Relaxed structures: TiO2

The crystal structure of TiO2 at 6 GPa was changed from fluorite to P42/nmc, anatase, P21/c or Pca21. The composition was held, and the atoms and the lattice relaxed at 6 GPa within each structure's symmetry.

TiO2 (Fm-3m), at 6 GPa, relaxed in r2SCAN:
{"group": "Fm-3m", "cell": {"a": 4.761}, "sites": [["O", "8c", 0.25, 0.25, 0.25], ["Ti", "4a", 0, 0, 0]]}

TiO2 (P42/nmc), at 6 GPa, relaxed in r2SCAN:
{"group": "P4_2/nmc", "origin": 2, "cell": {"a": 3.347, "c": 5.08}, "sites": [["O", "4d", 0.25, 0.25, 0.0805], ["Ti", "2b", 0.25, 0.75, 0.75]]}

TiO2 (P42/nmc), at 6 GPa, relaxed in PBE:
{"group": "P4_2/nmc", "origin": 2, "cell": {"a": 3.368, "c": 5.157}, "sites": [["O", "4d", 0.25, 0.25, 0.0838], ["Ti", "2b", 0.25, 0.75, 0.75]]}

TiO2 (I41/amd), at 6 GPa, relaxed in r2SCAN:
{"group": "I4_1/amd", "origin": 2, "cell": {"a": 3.76, "c": 9.383}, "sites": [["O", "8e", 0, 0.25, 0.1651], ["Ti", "4b", 0, 0.25, 0.375]]}

TiO2 (I41/amd), at 6 GPa, relaxed in PBE:
{"group": "I4_1/amd", "origin": 2, "cell": {"a": 3.78, "c": 9.477}, "sites": [["O", "8e", 0, 0.25, 0.1657], ["Ti", "4b", 0, 0.25, 0.375]]}

TiO2 (P21/c), at 6 GPa, relaxed in r2SCAN:
{"group": "P2_1/c", "cell": {"a": 4.747, "b": 4.848, "c": 4.966, "beta": 99.62}, "sites": [["O", "4e", 0.0684, 0.167, 0.8416], ["O", "4e", 0.4416, 0.741, 0.9727], ["Ti", "4e", 0.2788, 0.0522, 0.2124]]}

TiO2 (P21/c), at 6 GPa, relaxed in PBE:
{"group": "P2_1/c", "cell": {"a": 4.788, "b": 4.872, "c": 5.015, "beta": 99.8}, "sites": [["O", "4e", 0.0658, 0.172, 0.8459], ["O", "4e", 0.4429, 0.7414, 0.9694], ["Ti", "4e", 0.2785, 0.0542, 0.2137]]}

TiO2 (Pca21), at 6 GPa, relaxed in r2SCAN:
{"group": "Pca2_1", "cell": {"a": 5.46, "b": 4.51, "c": 4.858}, "sites": [["O", "4a", 0.134, 0.9799, 0.1155], ["O", "4a", 0.1342, 0.5199, 0.4552], ["Ti", "4a", 0.0743, 0.75, 0.7853]]}

TiO2 (Pca21), at 6 GPa, relaxed in PBE:
{"group": "Pca2_1", "cell": {"a": 5.508, "b": 4.542, "c": 4.884}, "sites": [["O", "4a", 0.1331, 0.9802, 0.1155], ["O", "4a", 0.1332, 0.5205, 0.4546], ["Ti", "4a", 0.0729, 0.75, 0.7859]]}
